Tetragonal ZrMoGe2 from first principles

This crystal was derived from TiMoGe2 (P4mm; itself made from TiCu by substitution) by replacing Ti by Zr.

Method
We optimised the atoms and lattice with plane-wave PBEsol, keeping the symmetry. For comparison we relaxed it with the machine-learned potential PET-OMAD-S.

Computing times, on virtual CPUs of a shared Intel Xeon (Granite Rapids) server
Method | k-points | One run
PBEsol | 11×11×7 | 42 s on 1 CPU
r2SCAN | 11×11×7 | 69 s on 1 CPU
PET-OMAD-S | n/a | under 1 s on 1 CPU
One run is the wall time to compute the 4-atom cell from scratch, at fixed geometry with those k-points, plus any analysis of its bands, orbitals and charges, which differs between methods.

The plasma energy is the unscreened one, from the bands' slopes on the Fermi surface, which was sampled on a fine grid of its own, and not on the k-mesh. It is not the plasmon's energy, which is shifted by transitions between bands. Among metals that have been measured, Drude fits to optical data mostly come within 10% of such values for simple and noble metals. They are up to about 40% lower for transition metals and their compounds, and lower still for strongly correlated ones. The mean over directions is a root mean square, and can be far from the value in any one direction: here the values in the basal plane and along c differ by a factor of up to 1.8. The resistivity is only the part that phonons cause in a perfect, ordered crystal, by the Boltzmann equation with harmonic phonons and no thermal expansion. In tests, half of 39 compounds measured 1.2 to 2 times PBEsol's, in part from their defects. A third measured more, carbides often several times as much, and a few somewhat less. The mean over directions is the inverse of the mean conductivity, and is near a polycrystal's value.

Structure
The crystal is tetragonal (P4mm). Its primitive cell in JSON:
{"lattice_angstrom": [[3.4765, 0.0, 0.0], [0.0, 3.4765, 0.0], [0.0, 0.0, 5.5652]], "species": ["Zr", "Ge", "Ge", "Mo"], "fractional": [[0.5, 0.5, 0.6299], [0.0, 0.0, 0.8735], [0.5, 0.5, 0.1416], [0.0, 0.0, 0.355]]}

Stability
At 0 K, PBEsol finds no imaginary vibration in a supercell of 72 atoms.

Properties
Formation energy (eV/atom): PBEsol gives −0.310, PET-OMAD-S gives −0.301
Volume per atom (Å³): PBEsol gives 16.82, PET-OMAD-S gives 16.82
Resistivity from phonons at 300 K (mean over directions), in μΩ cm: PBEsol gives 22.9
Drude plasma energy (mean over directions), in eV: PBEsol gives 5.02

It has no band gap in PBEsol, and the states at the Fermi level are mainly Mo d and Zr d.